Relaxed structures: VCo3

In VCo3, a fraction x of the V atoms was replaced by Mo. Every composition used one cell of 12 atoms with 3 of these sites, and the atoms and the lattice relaxed.

V2MoCo9 (P-3m1), relaxed in PBEsol:
{"group": "P-3m1", "cell": {"a": 4.94, "c": 6.048}, "sites": [["Co", "3e", 0, 0.5, 0], ["Co", "6i", 0.168, 0.336, 0.3364], ["Mo", "1a", 0, 0, 0], ["V", "2d", "1/3", "2/3", 0.6698]]}

V2MoCo9 (P-3m1), relaxed in r2SCAN+rVV10:
{"group": "P-3m1", "cell": {"a": 4.942, "c": 6.05}, "sites": [["Co", "3e", 0, 0.5, 0], ["Co", "6i", 0.168, 0.3361, 0.3364], ["Mo", "1a", 0, 0, 0], ["V", "2d", "1/3", "2/3", 0.6696]]}

V2MoCo9 (P-3m1), relaxed in HISS:
{"group": "P-3m1", "cell": {"a": 4.909, "c": 5.993}, "sites": [["Co", "3e", 0, 0.5, 0], ["Co", "6i", 0.1693, 0.3387, 0.3395], ["Mo", "1a", 0, 0, 0], ["V", "2d", "1/3", "2/3", 0.6718]]}

V2MoCo9 (P-3m1), relaxed in HSE06:
{"group": "P-3m1", "cell": {"a": 4.927, "c": 6.032}, "sites": [["Co", "3e", 0, 0.5, 0], ["Co", "6i", 0.1683, 0.3366, 0.3371], ["Mo", "1a", 0, 0, 0], ["V", "2d", "1/3", "2/3", 0.6697]]}

VMo2Co9 (P-3m1), relaxed in PBEsol:
{"group": "P-3m1", "cell": {"a": 4.977, "c": 6.09}, "sites": [["Co", "3e", 0, 0.5, 0], ["Co", "6i", 0.1654, 0.3308, 0.3301], ["Mo", "2d", "1/3", "2/3", 0.6637], ["V", "1a", 0, 0, 0]]}

VMo2Co9 (P-3m1), relaxed in r2SCAN+rVV10:
{"group": "P-3m1", "cell": {"a": 4.979, "c": 6.092}, "sites": [["Co", "3e", 0, 0.5, 0], ["Co", "6i", 0.1653, 0.3307, 0.33], ["Mo", "2d", "1/3", "2/3", 0.6639], ["V", "1a", 0, 0, 0]]}

MoCo3 (Pm-3m), spin-polarized, relaxed in r2SCAN:
{"group": "Pm-3m", "cell": {"a": 3.562}, "sites": [["Co", "3c", 0, 0.5, 0.5], ["Mo", "1a", 0, 0, 0]]}

MoCo3 (Pm-3m), spin-polarized, relaxed in r2SCAN+rVV10:
{"group": "Pm-3m", "cell": {"a": 3.552}, "sites": [["Co", "3c", 0, 0.5, 0.5], ["Mo", "1a", 0, 0, 0]]}
